GdW2BSi (Cmcm)

The starting structure is that of TbRe2SiC (Cmcm), with Tb replaced by Gd, Re replaced by W, and C replaced by B.

VASP relaxed the atoms and the lattice in PBE+U, with PBE PAW potentials (B, Si, Gd, W_sv), a 520 eV cutoff, Gaussian smearing of 0.1 eV, U = 6 eV on Gd f and 5×4×4 k-points along the computed cell's own vectors. The spins are collinear and spin–orbit coupling is left out, so no moment has an orbital part. An atom's moment is the part within a sphere round it, so the atoms' moments needn't add up to the cell's. In a test, a search of spin orders like the one below ended with antiparallel spins for three in four known antiferromagnets, and with parallel ones for seven in eight ferromagnets.

Computing times, on virtual CPUs of a shared server
Method | k-points | Work | Runs | Total CPU time
PBE+U (VASP) | 5×4×4 | 1 cell of 20 atoms, relaxed | 15 | 45 h
A total includes any relaxation, mostly from another method's geometry, and further runs for band edges, spin states, other properties or references, whose cells and meshes can differ.

The PBE+U formation energy is against the pure elements, each relaxed by the same method, and has no fitted corrections. In a test on known compounds, such values lay typically 0.05 eV per atom from measured enthalpies, and over 0.18 in one case of ten. It doesn't show whether the crystal is stable against other compounds.

Net spin moment of the 20-atom cell: PBE+U gives 0.00 μB
Formation energy: PBE+U gives −0.237 eV/atom
Volume: PBE+U gives 17.22 Å³ per atom

In PBE+U the state given has antiparallel spins that cancel, and no gap or one of under 0.1 eV. Its spins started with sizes of 7 μB on Gd. The cell was doubled to hold this order. The crystal was first relaxed from a start with parallel spins, and two other patterns of signs were then tried at that geometry. The lower lay 2 meV per atom of Gd below the first state, so it was relaxed in its turn and is the one given. The first had parallel spins, with a net moment of 28.25 μB for this cell. So small a difference leaves the true order open. The relaxation kept the symmetry of the atoms and their starting spins. Any distortions of under 0.02 Å were then averaged out.

The crystal is orthorhombic (Cmcm). Its 20-atom cell in fractional coordinates:
a, b, c = 6.028, 7.735, 7.808 Å; α, β, γ = 90°, 71.11°, 90°
B 0 0.5 0
B 0 0 0
B 0 0.5 0.5
B 0 0 0.5
Si 0.4855 0.75 0.8786
Si 0.5145 0.25 0.6214
Si 0.4855 0.75 0.3786
Si 0.5145 0.25 0.1214
Gd 0.0571 0.75 0.7357
Gd 0.9429 0.25 0.7643
Gd 0.0571 0.75 0.2357
Gd 0.9429 0.25 0.2643
W 0.6418 0.9311 0.5896
W 0.3582 0.0689 0.9104
W 0.3582 0.4311 0.9104
W 0.6418 0.5689 0.5896
W 0.6418 0.9311 0.0896
W 0.3582 0.0689 0.4104
W 0.3582 0.4311 0.4104
W 0.6418 0.5689 0.0896

Spin moments in μB, in the same order of atoms:
PBE+U: 0.00 0.00 0.00 0.00 0.00 0.00 0.00 0.00 6.89 −6.89 −6.89 6.89 0.01 −0.01 −0.01 0.01 −0.01 0.01 0.01 −0.01